ZnCd5Se5Te (Cm)

ZnCd5Se5Te was modelled from MgCd5Se5Te (Cm; itself made from CdSe by substitution) by replacing Mg by Zn.

How was it computed?
The geometry is from PBEsol (VASP, 450 eV cutoff) under symmetry constraints. Single-point runs followed with the hybrid HSE06@PBE (GPAW). Values from the machine-learned potential PET-MAD-S 1.6 follow a separate relaxation.

Computing times, on virtual CPUs of a shared server
Method | k-points | One run
PBEsol (VASP) | 6×6×2 | not given
GLLB-SC (GPAW) | 6×6×2 | 6.7 min on 2 CPUs
HSE06@PBE (GPAW) | 3×3×1 | 2 min on 4 CPUs
PET-MAD-S 1.6 | n/a | under 1 s on 1 CPU
One run is the wall time to compute the 12-atom cell from scratch, at fixed geometry with those k-points, plus any analysis of its bands, orbitals and charges, which differs between methods.

Spin-orbit coupling is left out of the properties listed below, though the crystal holds Te.

Where are the atoms?
The crystal is monoclinic (Cm). Its primitive cell in POSCAR format:
ZnCd5Se5Te
1.0
-7.1177 -2.1475 -0.0006
-7.1177 2.1475 -0.0006
5.1756 0 -11.0219
Zn Se Cd Te
1 5 5 1
Direct
0.3333 0.3333 0.668
0.4935 0.4935 0.8557
0.8353 0.8353 0.5635
0.4966 0.4966 0.3824
0.8328 0.8328 0.0351
0.1757 0.1757 0.7037
0.9934 0.9934 0.9821
0.996 0.996 0.5074
0.6699 0.6699 0.3543
0.3415 0.3415 0.1646
0.6674 0.6674 0.8255
0.1646 0.1646 0.2076

What does the calculation predict?
Property | PBEsol | HSE06@PBE | PET-MAD-S 1.6
Band gap (eV) | 0.37 | 1.24 | n/a
Formation energy (eV/atom) | −0.533 | n/a | −0.736
Volume per atom (Å³) | 28.08 | n/a | 28.70
Bulk modulus (GPa) | n/a | n/a | 47

In PBEsol the gap is direct; the valence edge is mainly Te p and Se p; the conduction edge is mainly Cd s and Se s.

What is known of its stability?
At 0 K, PET-MAD-S 1.6 finds no imaginary vibration in a supercell of 48 atoms.